Relaxed structures from a DFT study of interstitial Si in GeSe (Pnma)

They can include metastable forms and reference structures, such as a clean host or a free molecule. Learned potentials proposed many of the starting structures, and made any amorphous part.

A periodic cell (Ge24Se24Si, charge +3, net moment 1 μB), relaxed in DD-RSH-CAM:
49
Lattice="0 -3.7969 -9.0978 0 -11.3908 0 -10.9665 0 -4.5489" pbc="T T T"
Ge -9.869 -14.319 -13.061
Se -9.326 -12.257 -11.577
Se -9.172 -8.531 -11.575
Se -9.317 -4.742 -11.383
Ge -6.867 -12.269 -10.696
Ge -6.534 -8.432 -10.662
Ge -6.89 -4.677 -10.667
Ge -1.413 -8.68 -9.594
Se -3.936 -12.57 -9.277
Ge -1.306 -4.962 -9.281
Se -3.942 -8.598 -9.164
Se -7.131 -10.34 -9.074
Se -7.043 -6.575 -8.969
Se -3.84 -4.805 -9.039
Se -7.271 -2.77 -9.045
Ge -9.541 -6.567 -8.444
Ge -9.722 -2.886 -8.38
Ge -10.098 -10.361 -8.263
Ge -4.841 -10.626 -7.798
Ge -4.109 -6.751 -7.366
Ge -4.115 -2.88 -7.374
Se -1.506 -6.605 -7.003
Se -9.363 -12.341 -6.772
Se -1.548 -2.851 -6.77
Se -9.356 -8.435 -6.743
Se -9.223 -4.752 -6.693
Se -1.54 -10.461 -6.43
Ge -6.827 -8.443 -6.377
Ge -6.867 -12.36 -6.334
Ge -6.663 -4.699 -6.2
Ge -0.238 -8.405 -5.5
Ge -0.26 -12.517 -5.387
Ge -1.202 -4.78 -5.157
Se -7.33 -10.397 -4.726
Se -7.066 -6.652 -4.587
Se -7.059 -2.768 -4.571
Se -4.115 -8.616 -4.503
Se -3.688 -4.72 -4.487
Se -4.057 -12.191 -4.382
Si -2.637 -10.372 -4.388
Ge -9.614 -6.553 -4.324
Ge -9.563 -2.76 -4.098
Ge -5.423 -10.431 -3.049
Ge -4.13 -6.568 -2.786
Ge -4.001 -2.897 -2.692
Se -1.401 -10.551 -2.424
Se -1.675 -6.694 -2.296
Se -1.517 -2.893 -2.071
Ge -1.449 -8.561 -0.64

A periodic cell (Ge24Se24Si, charge +2), relaxed in DD-RSH-CAM:
49
Lattice="0 -3.7969 -9.0978 0 -11.3908 0 -10.9665 0 -4.5489" pbc="T T T"
Si -9.052 -14.279 -12.558
Se -9.208 -8.525 -11.452
Se -9.063 -12.324 -11.341
Se -9.002 -4.78 -11.258
Ge -6.731 -8.478 -10.765
Ge -6.535 -12.263 -10.644
Ge -6.513 -4.717 -10.576
Se -7.085 -10.351 -9.067
Se -3.795 -12.425 -9.033
Se -3.684 -8.623 -9.035
Se -7.095 -6.653 -8.999
Se -3.825 -4.832 -9.001
Se -7.045 -2.778 -8.986
Ge -0.414 -14.263 -8.638
Ge -9.591 -10.408 -8.591
Ge -9.621 -6.611 -8.555
Ge -9.596 -2.818 -8.586
Ge -4.067 -10.512 -7.344
Ge -3.989 -6.789 -7.276
Ge -4.162 -2.893 -7.35
Se -9.33 -12.296 -6.902
Se -9.381 -8.52 -6.869
Se -9.31 -4.699 -6.879
Se -1.575 -10.494 -6.779
Se -1.536 -6.63 -6.655
Se -1.672 -2.983 -6.574
Ge -6.862 -12.334 -6.377
Ge -6.88 -8.4 -6.39
Ge -6.811 -4.675 -6.332
Ge -1.319 -8.593 -5.057
Ge -1.291 -12.275 -5.014
Se -7.125 -10.391 -4.668
Se -3.862 -8.559 -4.65
Ge -1.392 -4.925 -4.73
Se -3.813 -12.406 -4.615
Se -7.129 -6.582 -4.642
Se -3.955 -4.759 -4.596
Se -7.126 -2.793 -4.649
Ge -9.577 -6.622 -4.048
Ge -9.56 -2.827 -4.006
Ge -4.297 -10.47 -3.025
Ge -4.251 -6.671 -2.967
Ge -4.258 -2.884 -2.908
Se -1.69 -6.537 -2.553
Se -1.822 -10.414 -2.422
Se -1.699 -2.879 -2.296
Ge -1.583 -0.909 -0.813
Ge -1.409 -8.45 -0.734
Ge -1.264 -4.815 -0.662

A periodic cell (Ge24Se24Si, charge +1, net moment 1 μB), relaxed in DD-RSH-CAM:
49
Lattice="0 -3.7969 -9.0978 0 -11.3908 0 -10.9665 0 -4.5489" pbc="T T T"
Ge -9.715 -6.813 -13.073
Ge -10.757 -14.782 -12.762
Se -9.292 -8.77 -11.584
Se -9.481 -4.891 -11.32
Ge -6.842 -8.528 -10.916
Ge -6.844 -4.62 -10.899
Se -9.164 -12.382 -10.801
Ge -6.615 -12.268 -10.567
Se -7.112 -6.566 -9.282
Se -3.733 -8.615 -9.056
Se -3.763 -4.824 -9.061
Se -3.842 -12.401 -9.041
Se -6.983 -10.288 -9.007
Se -6.948 -2.894 -8.996
Ge -9.498 -2.802 -8.708
Ge -9.485 -10.335 -8.639
Ge -9.568 -6.566 -8.628
Ge -4.136 -6.749 -7.385
Ge -4.232 -2.952 -7.421
Ge -4.099 -10.484 -7.32
Se -9.361 -12.265 -6.953
Se -9.089 -8.416 -6.938
Se -9.32 -4.733 -6.861
Se -1.616 -10.478 -6.756
Se -1.675 -6.674 -6.746
Se -1.674 -2.874 -6.603
Ge -6.562 -8.456 -6.253
Ge -6.839 -4.642 -6.272
Ge -6.989 -12.225 -6.201
Ge -1.3 -8.573 -5.084
Ge -1.287 -12.251 -4.971
Ge -1.357 -4.876 -4.942
Ge -9.566 -6.684 -4.689
Se -3.795 -12.408 -4.582
Se -7.056 -6.596 -4.613
Se -3.876 -4.83 -4.586
Se -7.257 -2.778 -4.564
Se -7.232 -10.224 -4.488
Se -3.819 -8.628 -4.519
Si -9.235 -9.07 -3.93
Ge -4.184 -10.542 -2.861
Ge -4.211 -6.718 -2.868
Ge -4.228 -2.935 -2.906
Se -1.728 -2.99 -2.361
Se -1.681 -10.478 -2.274
Se -1.706 -6.717 -2.247
Ge -1.383 -1.049 -0.718
Ge -1.408 -8.569 -0.584
Ge -1.283 -4.788 -0.595

A periodic cell (Ge24Se24Si), relaxed in DD-RSH-CAM:
49
Lattice="0 -3.7969 -9.0978 0 -11.3908 0 -10.9665 0 -4.5489" pbc="T T T"
Ge -9.707 -6.763 -12.97
Ge -10.789 -14.736 -12.771
Se -9.265 -8.69 -11.48
Se -9.421 -4.784 -11.292
Se -9.066 -12.281 -10.753
Ge -6.833 -8.482 -10.848
Ge -6.793 -4.565 -10.845
Ge -6.538 -12.208 -10.496
Se -7.076 -6.507 -9.227
Se -3.728 -8.667 -9.085
Se -3.792 -12.453 -9.005
Se -3.713 -4.834 -9.039
Se -6.956 -10.24 -8.921
Se -6.927 -2.84 -8.945
Ge -9.56 -6.517 -8.695
Ge -9.498 -2.748 -8.723
Ge -9.484 -10.298 -8.629
Ge -4.102 -6.766 -7.415
Ge -4.179 -3.002 -7.368
Ge -4.032 -10.514 -7.312
Se -9.393 -12.228 -6.933
Se -9.089 -8.338 -6.941
Se -9.361 -4.702 -6.904
Se -1.657 -6.722 -6.767
Se -1.558 -10.523 -6.749
Se -1.666 -2.866 -6.544
Ge -6.895 -4.614 -6.289
Ge -7.015 -12.175 -6.214
Ge -6.552 -8.401 -6.228
Ge -1.283 -8.599 -5.103
Ge -1.329 -12.287 -4.904
Ge -1.419 -4.894 -4.908
Ge -9.626 -6.82 -4.77
Se -3.955 -4.929 -4.721
Se -3.844 -12.403 -4.601
Se -7.126 -6.544 -4.604
Se -7.272 -2.732 -4.584
Se -7.238 -10.176 -4.477
Se -3.821 -8.668 -4.546
Si -9.241 -9.088 -3.834
Ge -4.34 -3.025 -3.028
Ge -4.24 -6.756 -2.924
Ge -4.175 -10.559 -2.843
Se -1.885 -3.096 -2.54
Se -1.682 -10.56 -2.279
Se -1.734 -6.772 -2.296
Ge -1.397 -8.647 -0.651
Ge -1.309 -4.779 -0.72
Ge -1.266 -1.199 -0.71

A periodic cell (Ge24Se24Si, charge +1, net moment 1 μB), relaxed in DD-RSH-CAM:
49
Lattice="0 -3.7969 -9.0978 0 -11.3908 0 -10.9665 0 -4.5489" pbc="T T T"
Ge -9.62 -10.388 -13.082
Ge -9.593 -6.526 -13.036
Si -9.043 -14.173 -12.507
Se -9.205 -8.468 -11.424
Se -8.96 -12.236 -11.273
Se -8.913 -4.7 -11.234
Ge -6.707 -8.454 -10.734
Ge -6.444 -12.217 -10.576
Ge -6.399 -4.676 -10.514
Se -3.708 -8.69 -9.092
Se -3.75 -12.487 -8.998
Se -7.049 -10.307 -9.007
Se -7.088 -6.625 -8.981
Se -3.742 -4.854 -8.983
Se -6.997 -2.74 -8.928
Ge -0.384 -14.25 -8.576
Ge -9.59 -10.354 -8.604
Ge -9.631 -6.567 -8.598
Ge -9.57 -2.755 -8.624
Ge -4.041 -10.556 -7.354
Ge -3.991 -6.821 -7.335
Ge -4.102 -2.966 -7.298
Se -9.365 -12.242 -6.909
Se -9.404 -8.467 -6.888
Se -9.376 -4.651 -6.918
Se -1.56 -10.539 -6.777
Se -1.564 -6.696 -6.684
Se -1.641 -2.97 -6.527
Ge -6.897 -12.259 -6.374
Ge -6.901 -8.341 -6.394
Ge -6.883 -4.619 -6.358
Ge -1.343 -8.628 -5.065
Ge -1.319 -12.3 -4.96
Se -7.138 -10.319 -4.658
Se -3.886 -8.642 -4.65
Se -7.188 -6.522 -4.653
Ge -1.479 -4.967 -4.707
Se -4.051 -4.843 -4.724
Se -7.176 -2.736 -4.671
Se -3.848 -12.412 -4.632
Ge -4.229 -10.52 -2.96
Ge -4.308 -6.719 -3.039
Ge -4.314 -2.963 -2.999
Se -1.764 -6.625 -2.609
Se -1.824 -3.017 -2.495
Se -1.772 -10.493 -2.376
Ge -1.327 -4.85 -0.803
Ge -1.387 -1.065 -0.759
Ge -1.377 -8.492 -0.715

A periodic cell (Ge24Se24Si), relaxed in DD-RSH-CAM:
49
Lattice="0 -3.7969 -9.0978 0 -11.3908 0 -10.9665 0 -4.5489" pbc="T T T"
Ge -9.472 -10.374 -12.959
Ge -9.676 -6.522 -13.028
Si -9.148 -14.083 -12.562
Se -9.135 -8.44 -11.367
Se -8.959 -4.635 -11.313
Se -8.856 -12.22 -11.219
Ge -6.623 -8.45 -10.689
Ge -6.351 -12.213 -10.535
Ge -6.351 -4.657 -10.533
Se -3.711 -8.774 -9.092
Se -3.705 -4.881 -9.087
Se -3.643 -12.42 -9.014
Se -7.014 -10.312 -8.957
Se -7.061 -6.596 -8.984
Ge -1.236 -11.475 -8.94
Se -6.988 -2.757 -8.928
Ge -0.491 -13.931 -8.778
Ge -9.58 -2.755 -8.679
Ge -9.592 -10.313 -8.619
Ge -9.619 -6.567 -8.629
Ge -3.973 -6.833 -7.428
Ge -3.998 -2.96 -7.351
Ge -4.181 -10.598 -7.332
Se -9.412 -12.231 -6.953
Se -9.408 -4.656 -6.958
Se -9.421 -8.449 -6.884
Se -1.553 -6.775 -6.744
Se -1.689 -10.709 -6.566
Se -1.601 -2.961 -6.624
Ge -6.951 -12.235 -6.373
Ge -6.921 -8.352 -6.423
Ge -6.916 -4.571 -6.411
Ge -1.356 -8.607 -5.049
Se -4.027 -4.881 -4.8
Se -4.026 -12.543 -4.703
Se -7.195 -10.287 -4.674
Se -3.905 -8.713 -4.698
Se -7.146 -6.5 -4.684
Ge -1.457 -5.001 -4.739
Se -7.258 -2.727 -4.695
Ge -1.477 -12.509 -4.61
Ge -4.248 -6.766 -3.089
Ge -4.212 -10.617 -3
Ge -4.31 -3.056 -3.031
Se -1.76 -6.755 -2.667
Se -1.785 -10.639 -2.556
Se -1.842 -3.093 -2.575
Ge -1.322 -5.091 -0.801
Ge -1.288 -1.013 -0.834
